Relaxed structures: Cu2ZrTe3

In Cu2ZrTe3, every Zr atom was replaced by Ti or Hf. Each began in the structure of Cu2ZrTe3, and the atoms and the lattice relaxed within its symmetry.

Cu2ZrTe3 (P21/m), relaxed in optPBE-vdW (VASP):
{"group": "P2_1/m", "cell": {"a": 7.791, "b": 4.032, "c": 10.785, "beta": 105.18}, "sites": [["Cu", "2e", 0.0424, 0.75, 0.4302], ["Cu", "2e", 0.4169, 0.25, 0.9127], ["Te", "2e", 0.0617, 0.25, 0.8275], ["Te", "2e", 0.2755, 0.25, 0.5064], ["Te", "2e", 0.4111, 0.25, 0.1629], ["Zr", "2e", 0.2334, 0.75, 0.7062]]}

Cu2ZrTe3 (P21/m), relaxed in HSE06+D3(BJ) (our DFT code):
{"group": "P2_1/m", "cell": {"a": 7.23, "b": 3.937, "c": 10.202, "beta": 102.16}, "sites": [["Cu", "2e", 0.0533, 0.75, 0.4223], ["Cu", "2e", 0.4164, 0.25, 0.9148], ["Te", "2e", 0.0465, 0.25, 0.8408], ["Te", "2e", 0.284, 0.25, 0.5055], ["Te", "2e", 0.4027, 0.25, 0.1703], ["Zr", "2e", 0.2279, 0.75, 0.7092]]}

Cu2TiTe3 (P21/m), relaxed in rVV10 (our DFT code):
{"group": "P2_1/m", "cell": {"a": 7.596, "b": 3.891, "c": 10.45, "beta": 104.78}, "sites": [["Cu", "2e", 0.0454, 0.75, 0.4309], ["Cu", "2e", 0.4117, 0.25, 0.9153], ["Te", "2e", 0.0558, 0.25, 0.8301], ["Te", "2e", 0.2868, 0.25, 0.5155], ["Te", "2e", 0.4179, 0.25, 0.1737], ["Ti", "2e", 0.2273, 0.75, 0.7074]]}

Cu2TiTe3 (P21/m), relaxed in optPBE-vdW (VASP):
{"group": "P2_1/m", "cell": {"a": 7.735, "b": 3.896, "c": 10.577, "beta": 105.54}, "sites": [["Cu", "2e", 0.0436, 0.75, 0.4325], ["Cu", "2e", 0.413, 0.25, 0.9155], ["Te", "2e", 0.0627, 0.25, 0.8257], ["Te", "2e", 0.2828, 0.25, 0.5175], ["Te", "2e", 0.4206, 0.25, 0.1716], ["Ti", "2e", 0.2317, 0.75, 0.7075]]}

Cu2TiTe3 (P21/m), relaxed in HSE06+D3(BJ) (our DFT code):
{"group": "P2_1/m", "cell": {"a": 7.165, "b": 3.795, "c": 9.98, "beta": 102.29}, "sites": [["Cu", "2e", 0.053, 0.75, 0.4263], ["Cu", "2e", 0.4101, 0.25, 0.9173], ["Te", "2e", 0.0457, 0.25, 0.8375], ["Te", "2e", 0.2931, 0.25, 0.5193], ["Te", "2e", 0.4127, 0.25, 0.1794], ["Ti", "2e", 0.2279, 0.75, 0.7118]]}

Cu2HfTe3 (P21/m), relaxed in r2SCAN+D3(BJ) (our DFT code):
{"group": "P2_1/m", "cell": {"a": 7.582, "b": 3.964, "c": 10.526, "beta": 104.95}, "sites": [["Cu", "2e", 0.0433, 0.75, 0.4311], ["Cu", "2e", 0.417, 0.25, 0.9133], ["Hf", "2e", 0.2315, 0.75, 0.7063], ["Te", "2e", 0.0592, 0.25, 0.8282], ["Te", "2e", 0.2773, 0.25, 0.5064], ["Te", "2e", 0.4104, 0.25, 0.1635]]}

Cu2HfTe3 (P21/m), relaxed in rVV10 (our DFT code):
{"group": "P2_1/m", "cell": {"a": 7.649, "b": 4.014, "c": 10.613, "beta": 104.6}, "sites": [["Cu", "2e", 0.0447, 0.75, 0.4301], ["Cu", "2e", 0.4164, 0.25, 0.9128], ["Hf", "2e", 0.2294, 0.75, 0.707], ["Te", "2e", 0.055, 0.25, 0.8313], ["Te", "2e", 0.2825, 0.25, 0.5075], ["Te", "2e", 0.4084, 0.25, 0.1663]]}

Cu2HfTe3 (P21/m), relaxed in optPBE-vdW (VASP):
{"group": "P2_1/m", "cell": {"a": 7.813, "b": 4.017, "c": 10.746, "beta": 105.64}, "sites": [["Cu", "2e", 0.0425, 0.75, 0.4318], ["Cu", "2e", 0.4171, 0.25, 0.9127], ["Hf", "2e", 0.2323, 0.75, 0.7068], ["Te", "2e", 0.0623, 0.25, 0.8267], ["Te", "2e", 0.2776, 0.25, 0.5098], ["Te", "2e", 0.4133, 0.25, 0.1648]]}

Cu2HfTe3 (P21/m), relaxed in HSE06+D3(BJ) (our DFT code):
{"group": "P2_1/m", "cell": {"a": 7.247, "b": 3.925, "c": 10.192, "beta": 102.48}, "sites": [["Cu", "2e", 0.0529, 0.75, 0.4239], ["Cu", "2e", 0.4165, 0.25, 0.9151], ["Hf", "2e", 0.2276, 0.75, 0.7097], ["Te", "2e", 0.0468, 0.25, 0.8395], ["Te", "2e", 0.2858, 0.25, 0.5078], ["Te", "2e", 0.4037, 0.25, 0.1711]]}

Cu2TiTe3 (P21/m), held on the lattice of Cu2ZrTe3, relaxed in r2SCAN+D3(BJ) (our DFT code):
{"group": "P2_1/m", "cell": {"a": 7.555, "b": 3.981, "c": 10.57, "beta": 104.43}, "sites": [["Cu", "2e", 0.0472, 0.75, 0.4372], ["Cu", "2e", 0.4107, 0.25, 0.9133], ["Te", "2e", 0.0596, 0.25, 0.8184], ["Te", "2e", 0.2804, 0.25, 0.5174], ["Te", "2e", 0.4254, 0.25, 0.1667], ["Ti", "2e", 0.2302, 0.75, 0.7062]]}

Cu2TiTe3 (P21/m), held on the lattice of Cu2ZrTe3, relaxed in rVV10 (our DFT code):
{"group": "P2_1/m", "cell": {"a": 7.633, "b": 4.026, "c": 10.653, "beta": 104.19}, "sites": [["Cu", "2e", 0.0483, 0.75, 0.4364], ["Cu", "2e", 0.4092, 0.25, 0.9124], ["Te", "2e", 0.0552, 0.25, 0.8213], ["Te", "2e", 0.2852, 0.25, 0.5185], ["Te", "2e", 0.424, 0.25, 0.1696], ["Ti", "2e", 0.2279, 0.75, 0.707]]}

Cu2TiTe3 (P21/m), held on the lattice of Cu2ZrTe3, relaxed in optPBE-vdW (VASP):
{"group": "P2_1/m", "cell": {"a": 7.793, "b": 4.032, "c": 10.783, "beta": 105.17}, "sites": [["Cu", "2e", 0.0463, 0.75, 0.4376], ["Cu", "2e", 0.4101, 0.25, 0.9125], ["Te", "2e", 0.0624, 0.25, 0.8176], ["Te", "2e", 0.28, 0.25, 0.5206], ["Te", "2e", 0.4283, 0.25, 0.1679], ["Ti", "2e", 0.2307, 0.75, 0.7071]]}

Cu2TiTe3 (P21/m), held on the lattice of Cu2ZrTe3, relaxed in HSE06+D3(BJ) (our DFT code):
{"group": "P2_1/m", "cell": {"a": 7.225, "b": 3.937, "c": 10.203, "beta": 102.18}, "sites": [["Cu", "2e", 0.0555, 0.75, 0.431], ["Cu", "2e", 0.411, 0.25, 0.9154], ["Te", "2e", 0.0482, 0.25, 0.829], ["Te", "2e", 0.2898, 0.25, 0.5208], ["Te", "2e", 0.4185, 0.25, 0.1755], ["Ti", "2e", 0.2277, 0.75, 0.7101]]}
